Crystal record: Mg2YWO6 (R3)

This crystal was built from Mg2ScWO6 (P1) by rearranging the Mg and W atoms into a pattern of space group R3, then replacing Sc by Y.

We optimised the atoms and lattice with plane-wave r2SCAN in VASP, keeping the symmetry. We then ran RPA@r2SCAN (VASP) on the result. For comparison we relaxed it with the machine-learned potential SevenNet-0.

Computing times, on virtual CPUs of a shared Intel Xeon server
Method | k-points | One run
r2SCAN (VASP) | 7×7×7 | 4.9 min on 1 CPU
mBEEF (VASP) | 7×7×7 | 3.2 min on 2 CPUs
RPA@r2SCAN (VASP) | n/a | 2 h on 16 CPUs
SevenNet-0 | n/a | under 1 s on 1 CPU
One run is the wall time to compute the 10-atom cell from scratch, at fixed geometry with those k-points, plus any analysis of its bands, orbitals and charges, which differs between methods. The RPA's time for a cell covers about twenty starts of its program, on the primitive cell and several k-meshes, which count as one run.

The RPA's numerical error is about 5 meV per atom in a crystal with a clear gap and 15 in one without, or at times three times that, so it doesn't resolve smaller differences. The density of states is a broadened average over interpolated bands, and can be 20% or more from the value at the Fermi level itself.

Formation energy (eV/atom): r2SCAN gives −2.901, RPA@r2SCAN gives −2.861
Volume per atom (Å³): r2SCAN gives 11.38, SevenNet-0 gives 11.95
Density of states at E_F (states/eV per atom): r2SCAN gives 0.68

It has no band gap in r2SCAN, and the states at the Fermi level are mainly W d. The hybrid HSE06 in the program VASP has no result, as it failed a test of convergence.

At 0 K, SevenNet-0 finds it unstable, with imaginary vibration at the zone centre (down to 335i cm⁻¹).

The crystal is trigonal (R3). Its primitive cell in fractional coordinates:
a, b, c = 5.572, 5.572, 5.572 Å; α, β, γ = 56.98°, 56.98°, 56.98°
O 0.3885 0.7043 0.1026
O 0.8378 0.6245 0.2116
O 0.7151 0.1026 0.3776
O 0.2225 0.8269 0.6245
O 0.1135 0.3776 0.7043
O 0.6354 0.2116 0.8269
Mg 0.0043 0.9935 0.9934
Mg 0.7929 0.782 0.782
W 0.4925 0.4817 0.4817
Y 0.2799 0.2691 0.2691